Au3CoIn2 (P3m1)

Au3CoIn2 was built from Au3AgIn2 (P3m1; itself made from Au by substitution) by replacing Ag by Co.

The geometry is from PBEsol (our DFT code, 420 eV cutoff) under symmetry constraints. Single-point runs followed with the hybrid HSE06 (our DFT code) and v2-sregTM (VASP). Values from the machine-learned potential PET-OMat-S follow a separate relaxation.

Computing times, on virtual CPUs of a shared AMD EPYC server
Method | k-points | One run
PBEsol (our DFT code) | 13×13×3 | 96 s on 1 CPU
v2-sregTM (VASP) | 13×13×3 | not given
r2SCAN (GPAW) | 13×13×3 | not given
HSE06 (our DFT code) | 11×11×3 | 3.5 min on 8 CPUs
PET-OMat-S | n/a | under 1 s on 1 CPU
PBEsol+DMFT (w2dynamics) | 16×16×4 | not given
One run is the wall time to compute the 6-atom cell from scratch, at fixed geometry with those k-points, plus any analysis of its bands, orbitals and charges, which differs between methods. DMFT's k-points and times are for primitive cells, which can have fewer atoms, and one run covers its bands and all the iterations of its loop.

A machine-learned potential finds that this structure, once disturbed, distorts and gains at least 130 meV per atom. HSE06 tends to make a metal's bands too wide and its moments too large, so a GGA is often nearer to measurement. v2-sregTM is a simplified and regularised form of Tao and Mo's meta-GGA. The density of states is a broadened average over interpolated bands, and can be 20% or more from the value at the Fermi level itself. Bulk Au3CoIn2 was computed with parallel spins. At its relaxed geometry under PBEsol, the lower of two antiparallel starts ends within 15 meV per magnetic atom, so the true order is left open.

The crystal is trigonal, P3m1 (No. 156), with a = 3.088 Å, c = 12.849 Å. Its sites are Co 1b (1/3, 2/3, 0.5832); In 1c (2/3, 1/3, 0.4327), 1b (1/3, 2/3, 0.9094); Au 1b (1/3, 2/3, 0.2582), 1c (2/3, 1/3, 0.0842), 1c (2/3, 1/3, 0.7323).

Property | Method and value
Formation energy (eV/atom) | PBEsol gives 0.126, PET-OMat-S gives 0.105
Spin moment per atom (μB) | PBEsol gives 0.24, HSE06 gives 0.30, v2-sregTM gives 0.26
Volume per atom (Å³) | PBEsol gives 17.69, PET-OMat-S gives 18.89
Density of states at E_F (states/eV per atom) | PBEsol gives 0.63, HSE06 gives 0.29, v2-sregTM gives 0.39

It has no band gap in PBEsol. It has none in HSE06 either. Dynamical mean-field theory (PBEsol+DMFT in w2dynamics; U = 7.3 eV and J = 0.88 eV on Co d) describes the paramagnet at 600 K. Such results depend on U and J. The paramagnet is a metal whose quasiparticles are damped, so its mass enhancement is rough. It has a mass enhancement of 3.0 and unscreened d moments of up to 1.2 μB.

At 0 K, PET-OMat-S finds almost no stiffness against one strain. In PBEsol it is unstable against its elements.